HfCoNi4 (F-43m)

HfCoNi4 was modelled from HfPtNi4 (F-43m) by replacing Pt by Co.

We optimised the atoms and lattice with plane-wave PBEsol in Quantum ESPRESSO, keeping the symmetry. We then ran r2SCAN (VASP) on the result. For comparison we relaxed it with the machine-learned potential PET-OMat-S.

Computing times, on virtual CPUs of a shared Intel Xeon server
Method | k-points | One run
PBEsol (Quantum ESPRESSO) | 10×10×10 | 3 min on 8 CPUs
r2SCAN (VASP) | 10×10×10 | not given
RPA@PBEsol (VASP) | n/a | not given
PET-OMat-S | n/a | under 1 s on 1 CPU
PBEsol+DMFT (w2dynamics) | 16×16×16 | not given
One run is the wall time to compute the 6-atom cell from scratch, at fixed geometry with those k-points, plus any analysis of its bands, orbitals and charges, which differs between methods. The RPA's time for a cell covers about twenty starts of its program, on the primitive cell and several k-meshes, which count as one run. DMFT's k-points and times are for primitive cells, which can have fewer atoms, and one run covers its bands and all the iterations of its loop.

The density of states is a broadened average over interpolated bands, and can be 20% or more from the value at the Fermi level itself. Bulk HfCoNi4 was computed with parallel spins. At its relaxed geometry under PBEsol, one antiparallel start ends about 65 meV per magnetic atom higher, and no other order was tried.

Cubic, F-43m (No. 216), with a = 6.594 Å
Ni 16e (0.124, 0.124, 0.624)
Hf 4a (0, 0, 0)
Co 4c (1/4, 1/4, 1/4)

At 0 K, PET-OMat-S finds no imaginary vibration in a supercell of 48 atoms. The RPA's numerical error is about 5 meV per atom in a crystal with a clear gap and 15 in one without (40 in a magnetic metal), or at times three times that, so it doesn't resolve smaller differences. Its formation energies count from magnetic elements whose own energies can be 0.1 to 0.2 eV per atom off. In RPA@PBEsol (VASP), at the PBEsol geometry and so with some strain energy, this crystal's formation energy from the elements is −0.256 eV/atom.

Formation energy (eV/atom): PBEsol gives −0.268, PET-OMat-S gives −0.269
Spin moment per atom (μB): PBEsol gives 0.37, r2SCAN gives 0.42
Volume per atom (Å³): PBEsol gives 11.94, PET-OMat-S gives 12.40
Bulk modulus (GPa): PET-OMat-S gives 184
Density of states at E_F (states/eV per atom): PBEsol gives 1.30, r2SCAN gives 0.63

It has no band gap in PBEsol, and the states at the Fermi level are mainly Ni d and Co d. Dynamical mean-field theory (PBEsol+DMFT in w2dynamics; U = 7.3 eV and J = 0.88 eV on Co d; U = 8.5 eV and J = 0.93 eV on Ni d) describes the paramagnet at 600 K. Such results depend on U and J. The paramagnet is a bad metal, in which d electrons of Co scatter too strongly to form quasiparticles, so it has no mass enhancement. It has unscreened d moments of up to 1.5 μB.